Mo5WGe6Si6 (Amm2)

Mo5WGe6Si6 was built from WGeSi (Fmm2; itself made from WSi2 by substitution) by replacing 83.3% of the W by Mo in an ordered pattern.

Method
We optimised the atoms and lattice with plane-wave r2SCAN in our DFT code, keeping the symmetry. We then ran the hybrid HSE06 (our DFT code) on the result. For comparison we relaxed it with PBEsol (our DFT code) and the machine-learned potential PET-OMAD-S.

Computing times, on virtual CPUs of a shared Intel Xeon server
Method | k-points | One run
r2SCAN (our DFT code) | 7×5×5 | 4.3 min on 1 CPU
r2SCAN (VASP) | 7×5×5 | not given
PBEsol (our DFT code) | 7×5×5 | 2.3 min on 1 CPU
r2SCAN+rVV10 (our DFT code) | 7×5×5 | 2.5 min on 1 CPU
HSE06 (our DFT code) | 7×5×5 | 1.7 min on 12 CPUs
PET-OMAD-S | n/a | under 1 s on 1 CPU
One run is the wall time to compute the 18-atom cell from scratch, at fixed geometry with those k-points, plus any analysis of its bands, orbitals and charges, which differs between methods.

HSE06 tends to make a metal's bands too wide and its moments too large, so a GGA is often nearer to measurement. The density of states is a broadened average over interpolated bands, and can be 20% or more from the value at the Fermi level itself.

Structure
The crystal is orthorhombic, Amm2 (No. 38), with a = 4.615 Å, b = 13.853 Å, c = 7.994 Å. Its sites are Si 2a (0, 0, 0.661), 2b (1/2, 0, 0.162), 4d (0, 0.3362, 0.339), 4e (1/2, 0.1640, 0.339); Ge 2a (0, 0, 0.334), 2b (1/2, 0, 0.835), 4d (0, 0.1692, 0.165), 4e (1/2, 0.3306, 0.165); Mo 2a (0, 0, 0.996), 4e (1/2, 0.1666, 0.000), 4d (0, 0.3334, 0.000); W 2b (1/2, 0, 0.496).

Properties
Formation energy (eV/atom): r2SCAN gives −0.226, PBEsol gives −0.370, PET-OMAD-S gives −0.370
Volume per atom (Å³): r2SCAN gives 14.20, PBEsol gives 14.05, PET-OMAD-S gives 14.05
Bulk modulus (GPa): PET-OMAD-S gives 189
Density of states within 0.4 eV of E_F (states/eV per atom): r2SCAN gives 0.14, HSE06 gives 0.08, PBEsol gives 0.18

It has no band gap in r2SCAN, and the states at the Fermi level are mainly Mo d. It has none in HSE06 either.

Stability
At 0 K, PET-OMAD-S finds no imaginary vibration in a supercell of 36 atoms.